Relaxed structures: MgHgS2

Biaxial strain was applied to MgHgS2 in the (001) plane. Positive strain is tensile. The atoms and the rest of the lattice relaxed, so that the only stress is the imposed one.

MgHgS2 (P-4m2), relaxed in PBE+D3 (SIESTA):
{"group": "P-4m2", "cell": {"a": 4.163, "c": 5.606}, "sites": [["Hg", "1a", 0, 0, 0], ["Mg", "1c", 0.5, 0.5, 0.5], ["S", "2g", 0, 0.5, 0.2688]]}

MgHgS2 (P-4m2), -2% biaxial strain in the (001) plane, relaxed in PBE (VASP):
{"group": "P-4m2", "cell": {"a": 4.074, "c": 5.929}, "sites": [["Hg", "1a", 0, 0, 0], ["Mg", "1c", 0.5, 0.5, 0.5], ["S", "2g", 0, 0.5, 0.2676]]}

MgHgS2 (P-4m2), -2% biaxial strain in the (001) plane, relaxed in r2SCAN (VASP):
{"group": "P-4m2", "cell": {"a": 4.039, "c": 5.882}, "sites": [["Hg", "1a", 0, 0, 0], ["Mg", "1c", 0.5, 0.5, 0.5], ["S", "2g", 0, 0.5, 0.2674]]}

MgHgS2 (P-4m2), -2% biaxial strain in the (001) plane, relaxed in PBE+D3 (SIESTA):
{"group": "P-4m2", "cell": {"a": 4.079, "c": 5.799}, "sites": [["Hg", "1a", 0, 0, 0], ["Mg", "1c", 0.5, 0.5, 0.5], ["S", "2g", 0, 0.5, 0.2677]]}

MgHgS2 (P-4m2), -1% biaxial strain in the (001) plane, relaxed in PBE (VASP):
{"group": "P-4m2", "cell": {"a": 4.116, "c": 5.848}, "sites": [["Hg", "1a", 0, 0, 0], ["Mg", "1c", 0.5, 0.5, 0.5], ["S", "2g", 0, 0.5, 0.2679]]}

MgHgS2 (P-4m2), -1% biaxial strain in the (001) plane, relaxed in r2SCAN (VASP):
{"group": "P-4m2", "cell": {"a": 4.08, "c": 5.797}, "sites": [["Hg", "1a", 0, 0, 0], ["Mg", "1c", 0.5, 0.5, 0.5], ["S", "2g", 0, 0.5, 0.2677]]}

MgHgS2 (P-4m2), -1% biaxial strain in the (001) plane, relaxed in PBE+D3 (SIESTA):
{"group": "P-4m2", "cell": {"a": 4.121, "c": 5.705}, "sites": [["Hg", "1a", 0, 0, 0], ["Mg", "1c", 0.5, 0.5, 0.5], ["S", "2g", 0, 0.5, 0.2682]]}

MgHgS2 (P-4m2), +1% biaxial strain in the (001) plane, relaxed in PBE (VASP):
{"group": "P-4m2", "cell": {"a": 4.199, "c": 5.676}, "sites": [["Hg", "1a", 0, 0, 0], ["Mg", "1c", 0.5, 0.5, 0.5], ["S", "2g", 0, 0.5, 0.2688]]}

MgHgS2 (P-4m2), +1% biaxial strain in the (001) plane, relaxed in r2SCAN (VASP):
{"group": "P-4m2", "cell": {"a": 4.163, "c": 5.62}, "sites": [["Hg", "1a", 0, 0, 0], ["Mg", "1c", 0.5, 0.5, 0.5], ["S", "2g", 0, 0.5, 0.2687]]}

MgHgS2 (P-4m2), +1% biaxial strain in the (001) plane, relaxed in PBE+D3 (SIESTA):
{"group": "P-4m2", "cell": {"a": 4.204, "c": 5.509}, "sites": [["Hg", "1a", 0, 0, 0], ["Mg", "1c", 0.5, 0.5, 0.5], ["S", "2g", 0, 0.5, 0.2694]]}

MgHgS2 (P-4m2), +2% biaxial strain in the (001) plane, relaxed in PBE (VASP):
{"group": "P-4m2", "cell": {"a": 4.24, "c": 5.588}, "sites": [["Hg", "1a", 0, 0, 0], ["Mg", "1c", 0.5, 0.5, 0.5], ["S", "2g", 0, 0.5, 0.2694]]}

MgHgS2 (P-4m2), +2% biaxial strain in the (001) plane, relaxed in r2SCAN (VASP):
{"group": "P-4m2", "cell": {"a": 4.204, "c": 5.528}, "sites": [["Hg", "1a", 0, 0, 0], ["Mg", "1c", 0.5, 0.5, 0.5], ["S", "2g", 0, 0.5, 0.2692]]}

MgHgS2 (P-4m2), +2% biaxial strain in the (001) plane, relaxed in PBE+D3 (SIESTA):
{"group": "P-4m2", "cell": {"a": 4.246, "c": 5.409}, "sites": [["Hg", "1a", 0, 0, 0], ["Mg", "1c", 0.5, 0.5, 0.5], ["S", "2g", 0, 0.5, 0.2701]]}

MgHgS2 (P-4m2), +2% biaxial strain in the (001) plane, other dimensions held, relaxed in PBE (VASP):
{"group": "P-4m2", "cell": {"a": 4.24, "c": 5.762}, "sites": [["Hg", "1a", 0, 0, 0], ["Mg", "1c", 0.5, 0.5, 0.5], ["S", "2g", 0, 0.5, 0.2683]]}

MgHgS2 (P-4m2), +2% biaxial strain in the (001) plane, other dimensions held, relaxed in r2SCAN (VASP):
{"group": "P-4m2", "cell": {"a": 4.204, "c": 5.71}, "sites": [["Hg", "1a", 0, 0, 0], ["Mg", "1c", 0.5, 0.5, 0.5], ["S", "2g", 0, 0.5, 0.2679]]}

MgHgS2 (P-4m2), +2% biaxial strain in the (001) plane, other dimensions held, relaxed in PBE+D3 (SIESTA):
{"group": "P-4m2", "cell": {"a": 4.246, "c": 5.607}, "sites": [["Hg", "1a", 0, 0, 0], ["Mg", "1c", 0.5, 0.5, 0.5], ["S", "2g", 0, 0.5, 0.2683]]}
